Relaxed structures: In12GaSn3

One point defect at a time was put into In12GaSn3: Sn-on-In antisite (site 5 of 5); Sn vacancy (site 2 of 2); Ga interstitial. The perfect cell has 32 atoms. Its lattice was held, and the atoms relaxed.

In12GaSn3 (P4/mmm), relaxed in r2SCAN:
{"group": "P4/mmm", "cell": {"a": 4.879, "c": 17.448}, "sites": [["Ga", "1c", 0.5, 0.5, 0], ["In", "1a", 0, 0, 0], ["In", "1b", 0, 0, 0.5], ["In", "2g", 0, 0, 0.2476], ["In", "4i", 0, 0.5, 0.118], ["In", "4i", 0, 0.5, 0.3731], ["Sn", "1d", 0.5, 0.5, 0.5], ["Sn", "2h", 0.5, 0.5, 0.2434]]}

In12GaSn3 (P4/mmm), relaxed in PBEsol:
{"group": "P4/mmm", "cell": {"a": 4.927, "c": 16.675}, "sites": [["Ga", "1c", 0.5, 0.5, 0], ["In", "1a", 0, 0, 0], ["In", "1b", 0, 0, 0.5], ["In", "2g", 0, 0, 0.2471], ["In", "4i", 0, 0.5, 0.1182], ["In", "4i", 0, 0.5, 0.3731], ["Sn", "1d", 0.5, 0.5, 0.5], ["Sn", "2h", 0.5, 0.5, 0.2435]]}

A neutral Sn-on-In antisite (site 5 of 5) in In12GaSn3 (P4/mmm), 32-atom cell, relaxed in r2SCAN:
32
Lattice="-4.8785 4.8785 0 -4.8785 -4.8785 0 4.8785 0 17.4482" pbc="T T T"
In -4.879 -4.825 0.001
Ga -7.276 -2.439 0.002
Ga -2.481 -2.439 0.002
In -4.879 -0.053 0.001
In -4.879 2.439 2.017
In -4.879 -2.439 2.107
In -7.318 0 2.064
In -2.439 0 2.064
Sn -2.435 -2.439 4.257
In -4.879 0.011 4.324
In 0 -0.011 4.324
Sn -2.443 2.439 4.257
Sn -4.879 -2.439 6.522
In -7.318 0 6.508
In -2.439 0 6.508
In -4.879 2.439 6.498
Sn -2.441 -2.439 8.705
In -4.879 0.024 8.718
In 0 -0.024 8.718
Sn -2.437 2.439 8.705
In -2.439 0 10.931
In 2.439 0 10.931
In 0 2.439 10.901
In 0 -2.439 10.979
In -4.879 -0.039 13.133
In 0 0.039 13.133
Sn -2.462 -2.439 13.202
Sn -2.416 2.439 13.202
In 0 -2.439 15.313
In -2.439 0 15.389
In 2.439 0 15.389
In 0 2.439 15.473

A neutral Sn-on-In antisite (site 5 of 5) in In12GaSn3 (P4/mmm), 32-atom cell, relaxed in PBEsol:
32
Lattice="-4.9266 4.9266 0 -4.9266 -4.9266 0 4.9266 0 16.6746" pbc="T T T"
Ga -7.367 -2.463 0.002
Ga -2.486 -2.463 0.002
In -4.927 2.463 1.937
In -4.927 -2.463 1.991
In -7.39 0 1.968
In -2.463 0 1.968
Sn -2.462 -2.463 4.059
In -4.927 0.01 4.117
In 0 -0.01 4.117
Sn -2.465 2.463 4.059
Sn -4.927 -2.463 6.223
In -7.39 0 6.219
In -2.463 0 6.219
In -4.927 2.463 6.213
Sn -2.467 -2.463 8.329
In -4.927 0.016 8.34
In 0 -0.016 8.34
Sn -2.46 2.463 8.329
In 0 2.463 10.441
In 0 -2.463 10.489
In -2.463 0 10.459
In 2.463 0 10.459
Sn -2.478 -2.463 12.619
In -4.927 -0.021 12.561
In 0 0.021 12.561
Sn -2.449 2.463 12.619
In 0 -2.463 14.663
In -2.463 0 14.701
In 2.463 0 14.701
In 0 2.463 14.747
In 0 -4.9 16.671
In 0 -0.027 16.671

A neutral Sn vacancy (site 2 of 2) in In12GaSn3 (P4/mmm), 32-atom cell, relaxed in r2SCAN:
{"group": "I4mm", "cell": {"a": 6.899, "c": 34.896}, "sites": [["Ga", "2a", 0, 0, 0.5119], ["Ga", "2a", 0, 0, 0.9956], ["In", "4b", 0, 0.5, 0.001], ["In", "4b", 0, 0.5, 0.1233], ["In", "4b", 0, 0.5, 0.2492], ["In", "4b", 0, 0.5, 0.3763], ["In", "8c", 0.2347, 0.2347, 0.1833], ["In", "8c", 0.2356, 0.2356, 0.0623], ["In", "8c", 0.2361, 0.2361, 0.8128], ["In", "8c", 0.2375, 0.2375, 0.4416], ["Sn", "2a", 0, 0, 0.2552], ["Sn", "2a", 0, 0, 0.3706], ["Sn", "2a", 0, 0, 0.6224], ["Sn", "2a", 0, 0, 0.7383], ["Sn", "2a", 0, 0, 0.8851]]}

A neutral Sn vacancy (site 2 of 2) in In12GaSn3 (P4/mmm), 32-atom cell, relaxed in PBEsol:
{"group": "I4mm", "cell": {"a": 6.967, "c": 33.349}, "sites": [["Ga", "2a", 0, 0, 0.5093], ["Ga", "2a", 0, 0, 0.9972], ["In", "4b", 0, 0.5, 0.001], ["In", "4b", 0, 0.5, 0.1239], ["In", "4b", 0, 0.5, 0.2493], ["In", "4b", 0, 0.5, 0.3762], ["In", "8c", 0.2361, 0.2361, 0.0624], ["In", "8c", 0.239, 0.239, 0.8128], ["In", "8c", 0.2396, 0.2396, 0.4415], ["In", "8c", 0.2398, 0.2398, 0.1835], ["Sn", "2a", 0, 0, 0.2517], ["Sn", "2a", 0, 0, 0.3719], ["Sn", "2a", 0, 0, 0.6207], ["Sn", "2a", 0, 0, 0.7426], ["Sn", "2a", 0, 0, 0.8834]]}

A neutral Ga interstitial in In12GaSn3 (P4/mmm), 32-atom cell, relaxed in r2SCAN:
{"group": "P-1", "cell": {"a": 6.899, "b": 6.899, "c": 18.117, "alpha": 100.98, "beta": 100.98, "gamma": 90.0}, "sites": [["Ga", "1d", 0.5, 0, 0], ["Ga", "2i", 0.0694, 0.5031, 0.069], ["In", "1a", 0, 0, 0], ["In", "1e", 0.5, 0.5, 0], ["In", "2i", 0.0475, 0.0608, 0.6093], ["In", "2i", 0.0544, 0.5507, 0.6243], ["In", "2i", 0.1181, 0.1193, 0.2484], ["In", "2i", 0.2027, 0.1833, 0.8862], ["In", "2i", 0.2028, 0.7119, 0.8761], ["In", "2i", 0.265, 0.2641, 0.5002], ["In", "2i", 0.3379, 0.8298, 0.1245], ["In", "2i", 0.3567, 0.2798, 0.1345], ["In", "2i", 0.3699, 0.3683, 0.7512], ["In", "2i", 0.421, 0.4393, 0.3601], ["In", "2i", 0.4271, 0.9308, 0.3751], ["Sn", "2i", 0.0927, 0.6487, 0.2415], ["Sn", "2i", 0.2697, 0.7369, 0.5064], ["Sn", "2i", 0.3447, 0.8891, 0.7368]]}

A neutral Ga interstitial in In12GaSn3 (P4/mmm), 32-atom cell, relaxed in PBEsol:
{"group": "P-1", "cell": {"a": 6.967, "b": 6.967, "c": 17.387, "alpha": 101.56, "beta": 101.56, "gamma": 90.0}, "sites": [["Ga", "1d", 0.5, 0, 0], ["Ga", "2i", 0.047, 0.534, 0.0741], ["In", "1a", 0, 0, 0], ["In", "1e", 0.5, 0.5, 0], ["In", "2i", 0.0572, 0.0645, 0.6218], ["In", "2i", 0.0578, 0.5581, 0.6228], ["In", "2i", 0.1231, 0.1237, 0.2489], ["In", "2i", 0.2067, 0.1697, 0.877], ["In", "2i", 0.2075, 0.7087, 0.8762], ["In", "2i", 0.2532, 0.251, 0.5], ["In", "2i", 0.3368, 0.8355, 0.1255], ["In", "2i", 0.3385, 0.2885, 0.1263], ["In", "2i", 0.3729, 0.3751, 0.751], ["In", "2i", 0.4344, 0.4399, 0.3742], ["In", "2i", 0.4346, 0.9345, 0.3751], ["Sn", "2i", 0.1216, 0.6258, 0.2496], ["Sn", "2i", 0.2534, 0.7499, 0.5014], ["Sn", "2i", 0.3644, 0.8719, 0.7403]]}
